Relaxed structures from a DFT study of H on Ge's site in GeSi (F-43m)

They can include metastable forms and reference structures, such as a clean host or a free molecule. Learned potentials proposed many of the starting structures, and made any amorphous part.

A periodic cell (Ge26HSi27, charge +1), relaxed in r2SCAN:
54
Lattice="-8.3202 0 8.3202 0 8.3202 8.3202 -8.3202 8.3202 0" pbc="T T T"
Ge -5.507 5.528 0.045
Ge -8.321 11.031 2.737
Ge -5.515 2.754 2.791
Ge -8.268 5.529 2.8
Ge -2.733 5.516 2.791
Ge -11.067 8.35 2.777
Ge -5.528 8.282 2.779
Si -4.13 4.144 4.176
Si -6.894 6.911 4.196
Si -9.683 9.699 4.191
Ge -5.539 11.079 5.541
Ge -5.528 0.033 5.56
Ge -11.076 5.539 5.55
Ge -5.514 5.514 5.572
Ge -8.295 8.299 5.559
Ge -11.059 11.095 5.568
Si -6.928 4.136 6.933
Si -9.684 6.919 6.941
Si -4.142 6.935 6.933
Si -12.436 9.7 6.946
Si -6.915 9.697 6.94
Si -9.673 12.478 6.953
Ge -8.306 5.52 8.32
Ge -11.065 8.299 8.331
Ge -5.532 8.304 8.321
Ge -13.895 11.028 8.303
Ge -8.292 11.084 8.331
Ge -11.052 13.891 8.312
Si -9.691 4.136 9.7
Si -12.429 6.914 9.732
Si -6.925 6.922 9.697
Si -15.262 9.568 9.693
Si -9.683 9.699 9.708
Si -4.149 9.7 9.698
Si -12.483 12.451 9.713
Si -6.903 12.453 9.726
Si -9.682 15.202 9.795
Ge -8.301 8.305 11.09
Ge -11.083 11.079 11.084
Ge -13.866 13.851 11.08
Si -9.689 6.936 12.481
Si -12.478 9.698 12.465
Si -6.928 9.701 12.476
Si -15.235 12.451 12.466
Si -9.707 12.468 12.474
Si -12.471 15.214 12.477
Ge -11.096 8.314 13.847
Ge -8.315 11.094 13.851
Ge -16.634 13.887 13.89
Si -9.751 9.74 15.191
Si -12.471 12.467 15.24
Si -15.145 15.189 15.252
H -8.884 8.884 16.061
Ge -11.093 11.093 16.633

A periodic cell (Ge26HSi27, charge -1), relaxed in r2SCAN:
54
Lattice="-8.3202 0 8.3202 0 8.3202 8.3202 -8.3202 8.3202 0" pbc="T T T"
Ge -2.8 5.524 2.747
Ge -5.588 8.313 2.736
Si -4.176 4.125 4.139
Si -6.953 6.894 4.116
Si -9.683 9.685 4.123
Ge -5.563 5.523 5.524
Ge -8.317 8.284 5.529
Ge -11.13 11.014 5.508
Ge -5.531 11.069 5.552
Ge -8.358 13.872 5.599
Si -6.944 4.125 6.912
Si -9.707 6.91 6.935
Si -4.144 6.907 6.89
Si -6.928 9.67 6.928
Si -9.746 12.401 6.895
Si -12.519 9.684 6.952
Ge -8.317 5.512 8.322
Ge -11.115 8.286 8.323
Ge -5.527 8.277 8.305
Ge -8.329 11.052 8.311
Ge -13.823 11.15 8.347
Ge -5.623 13.847 8.285
Ge -11.04 13.867 8.288
H -7.943 0.959 8.709
Si -9.429 15.256 9.42
Si -9.727 4.123 9.694
Si -12.533 6.898 9.683
Si -6.933 6.916 9.706
Si -9.714 9.67 9.71
Si -4.12 9.675 9.675
Si -15.243 9.792 9.723
Si -6.918 12.412 9.717
Si -12.423 12.513 9.732
Ge -8.346 13.822 11.043
Ge -10.968 16.608 10.965
Ge -8.334 8.278 11.11
Ge -5.536 11.014 11.093
Ge -11.092 11.066 11.11
Ge -16.611 11.156 11.14
Ge -13.846 13.88 11.117
Si -9.753 6.905 12.487
Si -12.49 9.661 12.473
Si -6.959 9.682 12.507
Si -9.695 12.44 12.501
Si -15.232 12.517 12.545
Si -12.462 15.256 12.504
Ge -11.059 8.355 13.897
Ge -8.377 11.011 13.925
Ge -11.096 13.834 13.87
Ge -14.002 16.615 13.989
Si -12.464 12.444 15.273
Si -9.487 9.418 15.437
Si -15.585 15.298 15.527
Ge -11.022 11.001 16.578

A periodic cell (Ge26HSi27, charge -3), relaxed in r2SCAN:
54
Lattice="-8.3202 0 8.3202 0 8.3202 8.3202 -8.3202 8.3202 0" pbc="T T T"
Ge -2.669 2.635 0.08
Ge -0.008 2.748 2.752
Ge -5.614 2.819 2.808
Si -6.973 6.973 4.088
Si -4.205 4.222 4.185
Si -9.757 9.742 4.164
Ge -0.001 5.541 5.542
Ge -8.348 8.331 5.534
Ge -5.511 11.052 5.549
Ge -2.803 2.819 5.574
Ge -5.608 5.617 5.552
Si -6.961 4.15 6.901
Si -9.719 6.932 6.943
Si -4.152 6.967 6.922
Si -6.947 9.709 6.945
Si -12.516 9.737 6.954
Si -9.737 12.538 6.974
Ge -13.779 5.475 8.319
Ge -8.338 5.52 8.338
Ge -11.112 8.33 8.33
Ge -5.554 8.317 8.348
Ge -8.336 11.111 8.33
Ge -5.653 2.731 8.356
Ge -2.78 5.619 8.387
Si -15.616 9.573 9.447
Si -9.626 15.589 9.46
Si -6.953 6.927 9.732
Si -12.537 6.987 9.734
Si -9.723 9.725 9.737
Si -12.495 12.443 9.694
Si -6.972 12.551 9.713
Si -9.754 4.189 9.772
Si -4.206 9.74 9.773
Ge -14.005 8.452 10.997
Ge -8.442 13.997 10.98
Ge -11.117 5.625 11.141
Ge -8.326 8.328 11.136
Ge -11.113 11.094 11.15
Ge -13.871 13.829 11.103
Ge -11.09 16.614 11.067
Si -12.455 9.614 12.506
Si -6.976 9.753 12.549
Si -15.261 12.436 12.493
Si -9.614 12.445 12.489
Si -12.431 15.214 12.465
Si -9.741 7.008 12.571
Ge -13.806 16.63 13.807
Ge -11.054 13.798 13.866
Ge -8.441 10.951 14.047
Ge -10.962 8.47 14.084
Si -15.093 15.158 15.162
Si -12.376 12.361 15.294
Si -9.303 9.29 15.946
H -15.855 16.12 16.016

A periodic cell (Ge26HSi27, charge -2, atomic moments summing to 0.5 μB), relaxed in r2SCAN:
54
Lattice="-8.3202 0 8.3202 0 8.3202 8.3202 -8.3202 8.3202 0" pbc="T T T"
Ge -2.674 2.659 0.08
Ge -2.777 0.039 2.755
Ge -5.626 2.827 2.822
Ge -2.8 5.619 2.822
Si -6.972 6.983 4.102
Si -4.205 4.216 4.19
Si -9.742 9.761 4.179
Ge -5.607 5.615 5.544
Ge -13.795 8.3 5.493
Ge -8.347 8.339 5.543
Ge -5.516 11.06 5.545
Ge -2.812 2.817 5.582
Si -6.949 4.154 6.933
Si -9.714 6.934 6.946
Si -4.168 6.979 6.913
Si -6.948 9.72 6.945
Si -12.515 9.726 6.962
Si -9.731 12.532 6.961
Ge -13.767 5.462 8.32
Ge -8.34 5.528 8.347
Ge -2.79 5.621 8.347
Ge -11.112 8.322 8.334
Ge -5.56 8.329 8.345
Ge -8.34 11.114 8.331
Ge -5.639 2.73 8.367
Si -15.613 9.566 9.473
Si -9.681 15.571 9.474
Si -6.95 6.931 9.729
Si -12.535 6.976 9.735
Si -9.721 9.718 9.73
Si -12.488 12.448 9.702
Si -6.97 12.544 9.71
Si -9.749 4.191 9.779
Si -4.224 9.759 9.766
Ge -13.998 8.442 10.994
Ge -8.416 14.008 10.986
Ge -8.318 2.759 11.077
Ge -8.335 8.317 11.129
Ge -11.112 11.088 11.138
Ge -13.865 13.84 11.095
Si -12.472 9.624 12.497
Si -6.966 9.711 12.543
Si -15.252 12.443 12.485
Si -9.64 12.438 12.492
Si -12.417 15.211 12.45
Si -9.746 6.999 12.567
Ge -8.321 5.533 13.847
Ge -11.052 13.81 13.869
Ge -10.98 8.477 14.05
Ge -8.38 10.965 14.037
Si -15.087 15.122 15.157
Si -12.377 12.362 15.282
Si -9.342 9.303 15.925
H -15.84 16.042 16.063

A periodic cell (Ge26HSi27, atomic moments summing to 0.4 μB), relaxed in r2SCAN:
54
Lattice="-8.3202 0 8.3202 0 8.3202 8.3202 -8.3202 8.3202 0" pbc="T T T"
Ge -5.53 5.539 0.025
Ge -11.026 8.323 2.742
Ge -8.291 11.025 2.736
Ge -5.509 2.74 2.796
Ge -8.281 5.538 2.777
Ge -2.735 5.523 2.791
Si -4.128 4.143 4.178
Si -6.89 6.91 4.176
Si -9.679 9.695 4.171
Ge -11.078 5.544 5.547
Ge -8.292 8.295 5.55
Ge -5.513 5.523 5.571
Ge -13.886 8.321 5.6
Ge -11.066 11.073 5.563
Ge -8.289 13.866 5.579
Si -6.914 4.131 6.94
Si -9.682 6.92 6.942
Si -4.124 6.922 6.945
Si -12.458 9.692 6.949
Si -6.911 9.692 6.938
Si -9.681 12.462 6.944
Ge -11.102 2.794 8.308
Ge -8.302 5.519 8.323
Ge -11.074 8.294 8.333
Ge -5.522 8.303 8.323
Ge -13.897 11.019 8.333
Ge -8.29 11.078 8.333
Ge -11.042 13.87 8.335
Si -15.35 9.506 9.61
Si -9.684 4.131 9.714
Si -12.45 6.911 9.735
Si -6.917 6.919 9.706
Si -9.685 9.691 9.713
Si -4.13 9.697 9.701
Si -12.485 12.443 9.704
Si -6.894 12.448 9.732
Si -9.584 15.248 9.679
Ge -13.87 8.311 11.075
Ge -8.299 8.302 11.102
Ge -11.087 11.075 11.089
Ge -13.855 13.844 11.09
Si -9.678 6.92 12.499
Si -12.477 9.678 12.467
Si -6.923 9.697 12.495
Si -15.243 12.445 12.464
Si -9.705 12.481 12.46
Si -12.471 15.23 12.476
Ge -8.319 11.114 13.842
Ge -11.08 8.313 13.862
Ge -13.853 11.076 13.856
Si -9.744 9.767 15.199
Si -12.485 12.482 15.241
Si -15.272 15.241 15.356
H -8.84 8.986 16.097

A periodic cell (Ge26HSi27, charge -1), relaxed in r2SCAN:
54
Lattice="-8.3202 0 8.3202 0 8.3202 8.3202 -8.3202 8.3202 0" pbc="T T T"
Ge -2.795 5.535 2.742
Si -4.172 4.134 4.131
Si -6.95 6.9 4.105
Si -9.685 9.693 4.115
Ge -2.799 2.711 5.504
Ge -5.557 5.533 5.514
Ge -8.316 8.289 5.516
Ge -0.022 5.551 5.575
Si -6.938 4.13 6.898
Si -9.705 6.912 6.92
Si -4.138 6.913 6.885
Si -12.509 9.69 6.937
Si -6.927 9.675 6.914
Si -9.735 12.42 6.891
Ge -5.517 2.813 8.331
Ge -8.316 5.514 8.308
Ge -11.109 8.287 8.309
Ge -5.527 8.282 8.295
Ge -8.325 11.06 8.298
Ge -5.603 13.845 8.276
Ge -11.045 13.87 8.289
H -8.036 1.005 8.592
Si -9.483 15.267 9.47
Si -9.726 4.131 9.686
Si -12.527 6.905 9.675
Si -6.931 6.917 9.693
Si -15.29 9.75 9.659
Si -9.71 9.674 9.695
Si -4.126 9.684 9.668
Si -6.921 12.427 9.703
Si -12.434 12.496 9.713
Ge -13.921 8.322 11.03
Ge -8.349 13.828 11.041
Ge -10.989 16.617 10.977
Ge -8.291 2.819 11.107
Ge -8.329 8.283 11.096
Ge -5.538 11.031 11.08
Ge -11.093 11.063 11.095
Ge -13.847 13.871 11.097
Si -9.744 6.913 12.48
Si -12.49 9.656 12.457
Si -6.955 9.689 12.492
Si -9.696 12.433 12.49
Si -15.235 12.501 12.515
Si -12.462 15.248 12.486
Ge -11.049 8.363 13.894
Ge -8.37 11.014 13.916
Ge -13.85 11.068 13.854
Ge -11.094 13.833 13.857
Ge -5.652 8.303 13.953
Si -12.46 12.436 15.258
Si -9.479 9.431 15.442
Si -15.505 15.29 15.454
Ge -11.021 11.006 16.574

A periodic cell (Ge26HSi27, charge -1), relaxed in r2SCAN:
54
Lattice="-8.3202 0 8.3202 0 8.3202 8.3202 -8.3202 8.3202 0" pbc="T T T"
Ge -2.793 5.545 2.76
Si -4.173 4.144 4.146
Si -6.945 6.913 4.119
Si -9.692 9.704 4.132
Ge -2.796 2.731 5.524
Ge -5.555 5.545 5.529
Ge -8.32 8.297 5.528
Ge -5.535 11.07 5.541
Ge -8.33 13.867 5.577
Si -6.933 4.14 6.913
Si -9.708 6.92 6.933
Si -4.138 6.921 6.906
Si -12.509 9.702 6.947
Si -6.933 9.682 6.928
Si -9.73 12.437 6.911
Ge -8.322 5.517 8.318
Ge -11.114 8.297 8.32
Ge -5.531 8.292 8.309
Ge -13.868 11.109 8.347
Ge -8.325 11.068 8.315
Ge -11.057 13.87 8.313
Ge -5.596 13.853 8.29
H -8.174 1.045 8.467
Si -9.518 15.276 9.514
Si -15.354 9.677 9.611
Si -9.728 4.139 9.705
Si -12.525 6.914 9.693
Si -6.939 6.923 9.701
Si -9.714 9.682 9.707
Si -4.133 9.698 9.68
Si -6.925 12.443 9.716
Si -12.458 12.484 9.72
Ge -13.927 8.339 11.035
Ge -11.006 16.631 11.001
Ge -8.331 8.293 11.108
Ge -5.544 11.044 11.093
Ge -16.612 11.112 11.093
Ge -11.102 11.069 11.105
Ge -8.349 13.844 11.057
Ge -13.86 13.87 11.101
Si -9.736 6.919 12.498
Si -12.489 9.658 12.472
Si -6.959 9.701 12.503
Si -9.706 12.446 12.492
Si -15.242 12.483 12.504
Si -12.474 15.251 12.488
Ge -11.045 8.366 13.914
Ge -8.369 11.042 13.918
Ge -11.099 13.848 13.865
Ge -5.642 8.314 13.952
Si -12.47 12.447 15.258
Si -9.503 9.493 15.44
Si -15.463 15.286 15.432
Ge -11.038 11.035 16.59

A periodic cell (Ge26HSi27, charge -2, atomic moments summing to 0.5 μB), relaxed in r2SCAN:
54
Lattice="-8.3202 0 8.3202 0 8.3202 8.3202 -8.3202 8.3202 0" pbc="T T T"
Ge -5.553 5.573 0.021
Ge -0.056 2.689 2.708
Ge -5.577 2.832 2.826
Ge -8.358 5.63 2.811
Ge -11.062 8.368 2.793
Si -4.183 4.232 4.215
Si -6.916 6.989 4.184
Si -9.753 9.774 4.236
Ge -2.817 2.837 5.631
Ge -11.087 5.535 5.577
Ge -5.542 5.628 5.618
Ge -8.335 8.348 5.579
Ge -5.527 11.078 5.551
Ge -8.362 2.736 5.672
Si -6.924 4.175 6.963
Si -9.715 6.951 6.972
Si -4.099 6.996 6.983
Si -12.532 9.727 6.979
Si -6.934 9.735 6.971
Si -9.703 12.55 6.975
Ge -11.064 2.769 8.343
Ge -8.334 5.543 8.361
Ge -11.119 8.335 8.354
Ge -5.531 8.352 8.368
Ge -14.013 10.994 8.387
Ge -8.324 11.13 8.357
Ge -10.981 14.013 8.413
Si -15.816 9.378 9.419
Si -6.933 6.949 9.735
Si -9.718 9.733 9.74
Si -12.473 12.454 9.675
Si -9.469 15.577 9.688
Si -9.764 4.205 9.769
Si -12.563 7.019 9.76
Si -4.167 9.776 9.764
Si -6.962 12.55 9.753
Ge -14.026 8.482 11.027
Ge -11.137 5.634 11.13
Ge -8.323 8.336 11.131
Ge -11.114 11.104 11.139
Ge -13.853 13.83 11.076
Si -15.257 12.379 12.404
Si -12.436 15.229 12.447
Si -9.726 6.986 12.547
Si -12.471 9.652 12.506
Si -6.955 9.748 12.533
Si -9.687 12.464 12.525
Ge -8.31 5.466 13.772
Ge -5.493 8.318 13.812
Ge -10.976 8.448 14.022
Si -15.189 15.16 15.096
Si -12.481 12.473 15.29
Si -9.435 9.561 15.662
H -16.182 16.083 15.723

A periodic cell (Ge26HSi27, charge -3), relaxed in r2SCAN:
54
Lattice="-8.3202 0 8.3202 0 8.3202 8.3202 -8.3202 8.3202 0" pbc="T T T"
Ge -5.518 2.82 2.712
Si -4.128 4.217 4.114
Si -6.901 6.994 4.082
Si -9.684 9.733 4.11
Ge -2.737 2.811 5.511
Ge -5.515 5.615 5.505
Ge -8.307 8.327 5.515
Ge -8.265 2.677 5.612
Si -6.872 4.18 6.88
Si -9.684 6.929 6.915
Si -4.088 6.987 6.893
Si -12.465 9.736 6.882
Si -6.903 9.72 6.909
Si -9.672 12.534 6.905
Ge -5.59 2.709 8.3
Ge -8.294 5.518 8.301
Ge -2.824 5.498 8.315
Ge -11.092 8.324 8.29
Ge -5.511 8.321 8.309
Ge -8.305 11.109 8.299
H -9.244 16.2 8.84
Si -15.533 9.508 9.301
Si -6.909 12.551 9.647
Si -9.714 4.147 9.694
Si -6.908 6.925 9.694
Si -12.526 6.962 9.671
Si -9.684 9.704 9.691
Si -4.106 9.745 9.67
Si -12.504 12.402 9.695
Si -9.845 15.19 9.786
Ge -13.945 8.451 10.942
Ge -11.068 5.614 11.044
Ge -16.581 11.025 10.978
Ge -8.287 8.319 11.098
Ge -11.086 11.053 11.116
Ge -13.867 13.817 11.095
Ge -8.318 13.857 11.098
Ge -11.161 16.624 11.152
Si -6.865 9.739 12.449
Si -9.695 6.955 12.507
Si -12.449 9.618 12.496
Si -15.28 12.44 12.473
Si -9.658 12.411 12.518
Si -12.506 15.212 12.53
Ge -13.81 11.088 13.838
Ge -11.077 13.806 13.883
Ge -16.551 13.947 13.9
Ge -13.894 16.609 13.894
Ge -10.899 8.445 13.989
Si -12.445 12.436 15.314
Si -15.482 15.605 15.403
Si -9.119 9.368 15.613
Ge -13.932 13.976 16.51
Ge -10.922 10.965 16.55

A periodic cell (Ge63HSi64, charge -1), relaxed in r2SCAN:
128
Lattice="-11.0936 0 11.0936 0 11.0936 11.0936 -11.0936 11.0936 0" pbc="T T T"
Ge -5.576 8.332 2.755
Si -4.162 4.162 4.143
Si -6.943 6.931 4.148
Si -9.727 9.702 4.123
Si -12.46 12.483 4.109
Ge -2.778 2.753 5.51
Ge -5.556 5.542 5.535
Ge -8.331 8.331 5.523
Ge -11.093 11.098 5.524
Si -6.947 4.162 6.926
Si -9.711 6.945 6.916
Si -4.172 6.932 6.918
Si -12.483 9.721 6.919
Si -6.938 9.713 6.914
Si -15.263 12.485 6.924
Si -9.708 12.484 6.92
Si -12.49 15.238 6.906
Ge -5.585 2.752 8.315
Ge -2.806 5.503 8.288
Ge -8.334 5.554 8.312
Ge -11.098 8.329 8.31
Ge -5.546 8.33 8.308
Ge -13.876 11.097 8.313
Ge -8.318 11.099 8.309
Ge -11.098 13.865 8.309
Ge -8.33 16.653 8.322
Ge -0.045 8.352 8.368
Si -9.729 4.16 9.687
Si -12.486 6.946 9.701
Si -6.935 6.944 9.693
Si -15.271 9.722 9.705
Si -9.707 9.716 9.697
Si -4.138 9.722 9.673
Si -18.081 12.482 9.724
Si -12.486 12.484 9.7
Si -6.923 12.482 9.697
Si -15.282 15.236 9.697
Si -9.712 15.252 9.703
Si -12.521 17.98 9.667
Ge -8.292 2.853 11.108
Ge -11.096 5.554 11.09
Ge -5.522 5.582 11.085
Ge -13.878 8.33 11.088
Ge -8.317 8.33 11.087
Ge -2.725 8.343 11.058
Ge -16.668 11.1 11.094
Ge -11.097 11.097 11.089
Ge -5.524 11.093 11.079
Ge -13.879 13.865 11.089
Ge -8.315 13.862 11.085
Ge -11.103 16.641 11.085
Ge -8.413 19.445 11.073
H -10.669 0.908 11.536
Si -12.169 20.805 12.162
Si -4.1 12.479 12.437
Si -12.495 4.155 12.455
Si -15.273 6.944 12.472
Si -9.711 6.951 12.475
Si -18.073 9.707 12.457
Si -12.49 9.717 12.477
Si -6.924 9.722 12.469
Si -15.27 12.485 12.477
Si -9.708 12.485 12.476
Si -20.776 12.601 12.512
Si -6.912 15.235 12.475
Si -18.001 15.314 12.493
Si -12.484 15.251 12.474
Si -9.687 17.989 12.496
Si -15.221 18.064 12.468
Ge -13.685 22.167 13.677
Ge -13.873 5.552 13.845
Ge -19.448 11.11 13.838
Ge -5.514 13.837 13.849
Ge -11.107 19.406 13.813
Ge -11.076 2.859 13.904
Ge -8.306 5.596 13.88
Ge -11.099 8.331 13.867
Ge -5.521 8.349 13.858
Ge -13.88 11.099 13.866
Ge -8.319 11.094 13.864
Ge -16.65 13.878 13.867
Ge -11.1 13.862 13.869
Ge -13.869 16.646 13.86
Ge -8.307 16.598 13.872
Si -12.493 6.941 15.246
Si -15.278 9.713 15.242
Si -18.05 12.483 15.235
Si -6.927 12.48 15.249
Si -12.479 18.032 15.241
Si -15.175 20.831 15.182
Si -9.716 9.722 15.259
Si -12.49 12.482 15.259
Si -9.709 15.238 15.267
Si -20.785 15.318 15.287
Si -15.257 15.263 15.253
Si -18.013 18.074 15.269
Ge -13.882 8.328 16.628
Ge -16.652 11.113 16.629
Ge -5.549 11.093 16.637
Ge -19.413 13.882 16.638
Ge -13.873 13.879 16.645
Ge -11.102 16.64 16.634
Ge -16.643 16.656 16.64
Ge -13.866 19.425 16.62
Ge -11.102 5.586 16.668
Ge -8.33 8.35 16.666
Ge -11.106 11.095 16.656
Ge -8.328 13.841 16.656
Si -12.518 9.719 18.034
Si -15.255 12.481 18.024
Si -18.027 15.266 18.031
Si -12.481 15.26 18.038
Si -15.265 18.054 18.024
Si -9.743 12.491 18.067
Si -20.817 18.071 18.065
Si -18.103 20.835 18.104
Ge -13.839 11.16 19.433
Ge -16.63 13.879 19.41
Ge -13.878 16.657 19.404
Ge -16.67 19.429 19.42
Ge -11.167 13.835 19.457
Ge -8.517 11.083 19.587
Si -15.228 15.25 20.804
Si -18.058 18.049 20.81
Si -12.287 12.261 20.935
Si -21.179 20.865 21.104
Ge -13.79 13.809 22.105
Ge -16.648 16.642 22.174

A periodic cell (Ge63HSi64, charge -3), relaxed in r2SCAN:
128
Lattice="-11.0936 0 11.0936 0 11.0936 11.0936 -11.0936 11.0936 0" pbc="T T T"
Ge -5.558 2.786 2.785
Ge -8.343 5.585 2.768
Si -9.721 9.734 4.095
Si -12.497 12.501 4.138
Si -4.171 4.185 4.173
Si -6.949 6.967 4.164
Ge -2.773 2.785 5.549
Ge -8.344 8.367 5.531
Ge -16.615 11.088 5.531
Ge -11.099 11.102 5.518
Ge -8.335 2.782 5.57
Ge -5.558 5.576 5.554
Si -6.94 4.185 6.945
Si -9.703 6.949 6.923
Si -4.164 6.961 6.947
Si -12.476 9.719 6.923
Si -6.925 9.723 6.928
Si -15.263 12.5 6.938
Si -9.709 12.481 6.92
Si -12.487 15.275 6.94
Ge -5.559 2.784 8.337
Ge -13.848 5.515 8.334
Ge -8.331 5.565 8.338
Ge -2.764 5.581 8.34
Ge -11.097 8.324 8.32
Ge -5.532 8.361 8.344
Ge -19.369 11.093 8.288
Ge -13.868 11.099 8.316
Ge -8.314 11.105 8.322
Ge -11.09 13.873 8.315
Si -9.695 4.138 9.708
Si -12.471 6.928 9.718
Si -6.917 6.947 9.711
Si -15.257 9.717 9.71
Si -9.699 9.71 9.708
Si -4.104 9.727 9.721
Si -18.053 12.505 9.729
Si -12.48 12.49 9.708
Si -6.915 12.481 9.721
Si -15.252 15.273 9.71
Si -9.708 15.263 9.714
Si -12.488 18.076 9.741
Ge -13.788 2.704 11.1
Ge -16.615 5.525 11.095
Ge -11.089 5.525 11.103
Ge -19.396 8.311 11.097
Ge -13.867 8.323 11.096
Ge -8.31 8.324 11.105
Ge -16.654 11.099 11.094
Ge -11.088 11.096 11.096
Ge -5.515 11.1 11.108
Ge -13.865 13.877 11.101
Ge -8.314 13.872 11.098
Ge -16.636 16.645 11.116
Ge -11.088 16.664 11.099
Ge -19.503 13.795 11.156
Ge -13.785 19.517 11.18
Si -21.159 12.289 12.19
Si -12.287 21.152 12.238
Si -12.495 4.164 12.509
Si -9.704 6.928 12.484
Si -15.268 6.955 12.492
Si -12.479 9.714 12.49
Si -6.917 9.718 12.488
Si -18.076 9.758 12.495
Si -15.259 12.487 12.484
Si -9.701 12.487 12.49
Si -4.147 12.504 12.513
Si -18.046 15.221 12.453
Si -12.476 15.274 12.488
Si -6.943 15.277 12.495
Si -15.216 18.054 12.462
Si -9.745 18.089 12.499
Ge -19.555 11.204 13.746
Ge -22.166 13.807 13.8
Ge -11.195 19.543 13.769
Ge -13.819 22.159 13.82
Ge -13.872 5.57 13.878
Ge -11.085 8.322 13.877
Ge -16.664 8.359 13.861
Ge -13.865 11.102 13.879
Ge -8.312 11.096 13.881
Ge -16.651 13.867 13.88
Ge -11.09 13.876 13.876
Ge -19.409 16.615 13.864
Ge -13.866 16.654 13.887
Ge -16.621 19.408 13.869
Si -18.063 12.441 15.209
Si -20.82 15.212 15.216
Si -18.017 18.015 15.244
Si -12.444 18.063 15.227
Si -15.221 20.817 15.232
Si -12.482 6.95 15.273
Si -15.26 9.719 15.267
Si -9.703 9.715 15.271
Si -12.471 12.486 15.275
Si -6.937 12.497 15.277
Si -15.236 15.238 15.269
Si -9.704 15.277 15.264
Ge -16.634 11.129 16.648
Ge -19.405 13.856 16.619
Ge -22.175 16.618 16.619
Ge -16.632 16.63 16.649
Ge -19.399 19.401 16.637
Ge -13.86 19.406 16.633
Ge -13.856 8.351 16.666
Ge -11.084 11.098 16.672
Ge -13.855 13.859 16.687
Ge -11.113 16.64 16.655
Si -18.01 15.225 18.031
Si -20.795 18 18.009
Si -15.229 18.012 18.036
Si -17.996 20.799 18.009
Si -12.489 9.745 18.08
Si -15.189 12.428 18.088
Si -9.721 12.505 18.074
Si -12.424 15.203 18.089
Ge -16.601 13.85 19.425
Ge -19.396 16.626 19.411
Ge -22.178 19.381 19.381
Ge -16.628 19.399 19.413
Ge -13.727 11.186 19.576
Ge -11.149 13.755 19.566
Si -20.715 20.73 20.7
Si -15.201 15.207 20.842
Si -18.009 18.013 20.813
Si -12.161 12.22 21.248
H -21.62 21.652 21.449

A periodic cell (Ge63HSi64, charge -2, atomic moments summing to 0.5 μB), relaxed in r2SCAN:
128
Lattice="-11.0936 0 11.0936 0 11.0936 11.0936 -11.0936 11.0936 0" pbc="T T T"
Ge -2.724 0.023 2.746
Ge -0.022 2.702 2.709
Ge -11.119 8.388 2.747
Ge -5.542 2.785 2.769
Ge -8.329 5.567 2.763
Si -4.168 4.183 4.168
Si -6.944 6.954 4.163
Si -9.692 9.719 4.152
Si -12.51 12.519 4.185
Ge -11.102 11.099 5.533
Ge -2.796 2.797 5.578
Ge -5.553 5.567 5.552
Ge -8.322 8.34 5.56
Si -6.945 4.176 6.933
Si -9.706 6.937 6.933
Si -4.159 6.959 6.939
Si -12.484 9.714 6.926
Si -6.914 9.719 6.939
Si -15.28 12.494 6.947
Si -9.711 12.483 6.923
Si -12.488 15.279 6.947
Ge -5.585 2.777 8.341
Ge -8.331 5.546 8.337
Ge -2.77 5.583 8.341
Ge -11.101 8.32 8.317
Ge -5.515 8.354 8.347
Ge -13.879 11.094 8.315
Ge -8.315 11.101 8.318
Ge -11.095 13.871 8.316
Si -9.721 4.128 9.698
Si -12.486 6.928 9.701
Si -6.92 6.943 9.702
Si -15.272 9.711 9.7
Si -9.704 9.71 9.699
Si -4.092 9.746 9.714
Si -18.083 12.479 9.716
Si -12.488 12.487 9.701
Si -6.916 12.486 9.703
Si -15.263 15.267 9.7
Si -9.706 15.263 9.702
Si -12.471 18.078 9.72
Ge -11.105 5.526 11.087
Ge -13.879 8.319 11.083
Ge -8.316 8.321 11.092
Ge -16.672 11.09 11.085
Ge -11.097 11.094 11.087
Ge -5.516 11.106 11.095
Ge -19.59 13.718 11.132
Ge -13.878 13.871 11.09
Ge -8.311 13.872 11.087
Ge -16.646 16.638 11.104
Ge -11.091 16.658 11.087
Ge -13.729 19.561 11.15
Si -21.251 12.167 12.268
Si -18.095 15.187 12.426
Si -15.2 18.075 12.443
Si -12.217 21.104 12.416
Si -12.511 4.158 12.483
Si -15.277 6.949 12.478
Si -9.716 6.927 12.463
Si -18.082 9.744 12.49
Si -12.49 9.71 12.472
Si -6.92 9.718 12.468
Si -15.276 12.482 12.468
Si -9.705 12.488 12.472
Si -4.135 12.516 12.475
Si -12.481 15.266 12.47
Si -6.933 15.272 12.479
Si -9.725 18.06 12.485
Ge -8.331 5.514 13.835
Ge -5.526 8.319 13.845
Ge -19.546 11.171 13.778
Ge -13.878 5.564 13.861
Ge -16.67 8.346 13.854
Ge -11.096 8.318 13.856
Ge -13.879 11.1 13.858
Ge -8.312 11.098 13.859
Ge -16.678 13.86 13.853
Ge -11.095 13.873 13.861
Ge -13.869 16.654 13.859
Si -15.269 9.717 15.249
Si -9.709 9.713 15.239
Si -18.071 12.445 15.21
Si -12.484 12.485 15.248
Si -20.827 15.201 15.191
Si -15.262 15.245 15.229
Si -9.706 15.268 15.247
Si -18.024 18.01 15.21
Si -12.463 18.047 15.231
Si -15.219 20.815 15.212
Si -12.492 6.949 15.253
Si -6.933 12.496 15.25
Ge -11.099 5.51 16.591
Ge -8.313 8.302 16.6
Ge -13.866 8.35 16.647
Ge -16.643 11.119 16.633
Ge -11.092 11.095 16.637
Ge -5.522 11.094 16.605
Ge -19.42 13.856 16.609
Ge -13.875 13.869 16.639
Ge -8.332 13.871 16.642
Ge -16.643 16.635 16.622
Ge -11.102 16.645 16.636
Ge -13.864 19.414 16.623
Si -12.489 9.745 18.048
Si -15.214 12.453 18.048
Si -9.73 12.499 18.036
Si -18.027 15.238 18.007
Si -12.461 15.232 18.029
Si -20.8 17.988 17.967
Si -15.248 18.023 18.011
Si -18.004 20.792 17.973
Ge -11.085 8.278 19.34
Ge -8.29 11.082 19.347
Ge -16.621 13.863 19.396
Ge -19.41 16.633 19.391
Ge -13.864 16.626 19.396
Ge -16.644 19.405 19.394
Ge -13.757 11.189 19.511
Ge -11.156 13.813 19.471
Si -20.727 20.713 20.672
Si -15.239 15.244 20.801
Si -18.027 18.021 20.793
Si -12.255 12.341 21.076
H -21.642 21.604 21.426
Ge -13.826 13.843 22.136
Ge -16.634 16.636 22.168
Ge -19.407 19.406 22.176
